Relaxed structures: Ga4AlSb5

In Ga4AlSb5, a fraction x of the Sb atoms was replaced by As. Every composition used one cell of 10 atoms with 5 of these sites, and the atoms and the lattice relaxed.

Ga4AlSb5 (Imm2), relaxed in optB88-vdW (CP2K):
{"group": "Imm2", "cell": {"a": 4.431, "b": 22.112, "c": 6.232}, "sites": [["Al", "2a", 0, 0, 0.0001], ["Ga", "4d", 0, 0.1997, 0.0007], ["Ga", "4d", 0, 0.4001, 0.9999], ["Sb", "2b", 0, 0.5, 0.7478], ["Sb", "4d", 0, 0.0997, 0.7499], ["Sb", "4d", 0, 0.2999, 0.7505]]}

Ga4AlSb3As2 (Imm2), relaxed in PBE (GPAW):
{"group": "Imm2", "cell": {"a": 4.274, "b": 21.297, "c": 6.024}, "sites": [["Al", "2a", 0, 0, 0.9847], ["As", "4d", 0, 0.0969, 0.7494], ["Ga", "4d", 0, 0.1929, 0.9892], ["Ga", "4d", 0, 0.3998, 0.0182], ["Sb", "2b", 0, 0.5, 0.7498], ["Sb", "4d", 0, 0.2996, 0.751]]}

Ga4AlSb3As2 (Imm2), relaxed in optB88-vdW (CP2K):
{"group": "Imm2", "cell": {"a": 4.299, "b": 21.395, "c": 6.043}, "sites": [["Al", "2a", 0, 0, 0.9848], ["As", "4d", 0, 0.0962, 0.7494], ["Ga", "4d", 0, 0.192, 0.989], ["Ga", "4d", 0, 0.4, 0.0191], ["Sb", "2b", 0, 0.5, 0.7478], ["Sb", "4d", 0, 0.2995, 0.7513]]}

Ga4AlSb2As3 (Cm), relaxed in r2SCAN (VASP):
{"group": "Cm", "cell": {"a": 21.508, "b": 4.146, "c": 5.855, "beta": 105.74}, "sites": [["Al", "2a", 0.493, 0.5, 0.9763], ["As", "2a", 0.2, 0.5, 0.9533], ["As", "2a", 0.4004, 0.5, 0.1487], ["As", "2a", 0.4997, 0, 0.7486], ["Ga", "2a", 0.1006, 0.5, 0.6211], ["Ga", "2a", 0.2001, 0, 0.1879], ["Ga", "2a", 0.2997, 0.5, 0.8212], ["Ga", "2a", 0.4065, 0, 0.3924], ["Sb", "2a", 0.097, 0, 0.347], ["Sb", "2a", 0.303, 0, 0.5534]]}

Ga4AlSb2As3 (Cm), relaxed in PBE (GPAW):
{"group": "Cm", "cell": {"a": 21.807, "b": 4.206, "c": 5.932, "beta": 105.71}, "sites": [["Al", "2a", 0.4933, 0.5, 0.9779], ["As", "2a", 0.2, 0.5, 0.9529], ["As", "2a", 0.4007, 0.5, 0.1485], ["As", "2a", 0.4997, 0, 0.7511], ["Ga", "2a", 0.1004, 0.5, 0.6196], ["Ga", "2a", 0.1999, 0, 0.1888], ["Ga", "2a", 0.2998, 0.5, 0.8191], ["Ga", "2a", 0.4065, 0, 0.3931], ["Sb", "2a", 0.0967, 0, 0.3464], ["Sb", "2a", 0.3029, 0, 0.5525]]}

Ga4AlSb2As3 (Cm), relaxed in optB88-vdW (CP2K):
{"group": "Cm", "cell": {"a": 21.894, "b": 4.222, "c": 5.947, "beta": 105.71}, "sites": [["Al", "2a", 0.4933, 0.5, 0.9788], ["As", "2a", 0.1999, 0.5, 0.9518], ["As", "2a", 0.401, 0.5, 0.1481], ["As", "2a", 0.4997, 0, 0.7534], ["Ga", "2a", 0.0998, 0.5, 0.6204], ["Ga", "2a", 0.1997, 0, 0.1871], ["Ga", "2a", 0.2997, 0.5, 0.8189], ["Ga", "2a", 0.4072, 0, 0.3933], ["Sb", "2a", 0.0965, 0, 0.3464], ["Sb", "2a", 0.3031, 0, 0.5516]]}

Ga4AlSbAs4 (Cm), relaxed in r2SCAN (VASP):
{"group": "Cm", "cell": {"a": 21.176, "b": 4.079, "c": 5.754, "beta": 105.76}, "sites": [["Al", "2a", 0.4999, 0.5, 0.9921], ["As", "2a", 0.003, 0.5, 0.7522], ["As", "2a", 0.0968, 0, 0.3453], ["As", "2a", 0.1969, 0.5, 0.9479], ["As", "2a", 0.4032, 0.5, 0.1533], ["Ga", "2a", 0.1004, 0.5, 0.5934], ["Ga", "2a", 0.1933, 0, 0.1868], ["Ga", "2a", 0.3, 0.5, 0.8285], ["Ga", "2a", 0.4065, 0, 0.3999], ["Sb", "2a", 0.2999, 0, 0.5507]]}

Ga4AlSbAs4 (Cm), relaxed in PBE (GPAW):
{"group": "Cm", "cell": {"a": 21.493, "b": 4.142, "c": 5.838, "beta": 105.76}, "sites": [["Al", "2a", 0.4999, 0.5, 0.0068], ["As", "2a", 0.0028, 0.5, 0.2509], ["As", "2a", 0.0966, 0, 0.8482], ["As", "2a", 0.1971, 0.5, 0.4465], ["As", "2a", 0.4035, 0.5, 0.6542], ["Ga", "2a", 0.1, 0.5, 0.6062], ["Ga", "2a", 0.1935, 0, 0.1997], ["Ga", "2a", 0.3002, 0.5, 0.7744], ["Ga", "2a", 0.4064, 0, 0.413], ["Sb", "2a", 0.3, 0, 0.0502]]}

Ga4AlSbAs4 (Cm), relaxed in optB88-vdW (CP2K):
{"group": "Cm", "cell": {"a": 21.553, "b": 4.154, "c": 5.844, "beta": 105.73}, "sites": [["Al", "2a", 0, 0, 0.9934], ["As", "2a", 0.003, 0.5, 0.7565], ["As", "2a", 0.0964, 0, 0.3442], ["As", "2a", 0.1967, 0.5, 0.947], ["As", "2a", 0.4038, 0.5, 0.1527], ["Ga", "2a", 0.0998, 0.5, 0.5926], ["Ga", "2a", 0.1933, 0, 0.1861], ["Ga", "2a", 0.2999, 0.5, 0.8276], ["Ga", "2a", 0.407, 0, 0.3998], ["Sb", "2a", 0.3001, 0, 0.5501]]}

Ga4AlAs5 (Imm2), relaxed in PBE (GPAW):
{"group": "Imm2", "cell": {"a": 4.079, "b": 20.371, "c": 5.755}, "sites": [["Al", "2a", 0, 0, 0.0007], ["As", "2b", 0, 0.5, 0.7472], ["As", "4d", 0, 0.0994, 0.7509], ["As", "4d", 0, 0.3, 0.7501], ["Ga", "4d", 0, 0.1999, 0.9999], ["Ga", "4d", 0, 0.4002, 0.0001]]}

Ga4AlAs5 (Imm2), relaxed in optB88-vdW (CP2K):
{"group": "Imm2", "cell": {"a": 4.085, "b": 20.397, "c": 5.754}, "sites": [["Al", "2a", 0, 0, 0.0005], ["As", "2b", 0, 0.5, 0.7458], ["As", "4d", 0, 0.0993, 0.7512], ["As", "4d", 0, 0.3, 0.7504], ["Ga", "4d", 0, 0.1999, 0.0002], ["Ga", "4d", 0, 0.4002, 0]]}
